Relaxed structures: Cs2SnI6

A uniaxial stress strained Cs2SnI6 along [001]. Positive strain is tensile. The atoms and the rest of the lattice relaxed, so that the only stress is the imposed one.

Cs2SnI6 (Fm-3m), -2% uniaxial strain along [001], relaxed in PBEsol:
{"group": "I4/mmm", "cell": {"a": 8.233, "c": 11.318}, "sites": [["Cs", "4d", 0, 0.5, 0.25], ["I", "4e", 0, 0, 0.2531], ["I", "8h", 0.2468, 0.2468, 0], ["Sn", "2a", 0, 0, 0]]}

Cs2SnI6 (Fm-3m), -1% uniaxial strain along [001], relaxed in PBEsol:
{"group": "I4/mmm", "cell": {"a": 8.199, "c": 11.433}, "sites": [["Cs", "4d", 0, 0.5, 0.25], ["I", "4e", 0, 0, 0.2508], ["I", "8h", 0.2477, 0.2477, 0], ["Sn", "2a", 0, 0, 0]]}

Cs2SnI6 (Fm-3m), +1% uniaxial strain along [001], relaxed in PBEsol:
{"group": "I4/mmm", "cell": {"a": 8.134, "c": 11.664}, "sites": [["Cs", "4d", 0, 0.5, 0.25], ["I", "4e", 0, 0, 0.2464], ["I", "8h", 0.2495, 0.2495, 0], ["Sn", "2a", 0, 0, 0]]}

Cs2SnI6 (Fm-3m), +2% uniaxial strain along [001], relaxed in PBEsol:
{"group": "I4/mmm", "cell": {"a": 8.109, "c": 11.78}, "sites": [["Cs", "4d", 0, 0.5, 0.25], ["I", "4e", 0, 0, 0.2444], ["I", "8h", 0.2498, 0.2498, 0.5], ["Sn", "2a", 0, 0, 0]]}

Cs2SnI6 (Fm-3m), +2% uniaxial strain along [001], other dimensions held, relaxed in PBEsol:
{"group": "I4/mmm", "cell": {"a": 8.166, "c": 11.78}, "sites": [["Cs", "4d", 0, 0.5, 0.25], ["I", "4e", 0, 0, 0.2444], ["I", "8h", 0.2487, 0.2487, 0], ["Sn", "2a", 0, 0, 0]]}
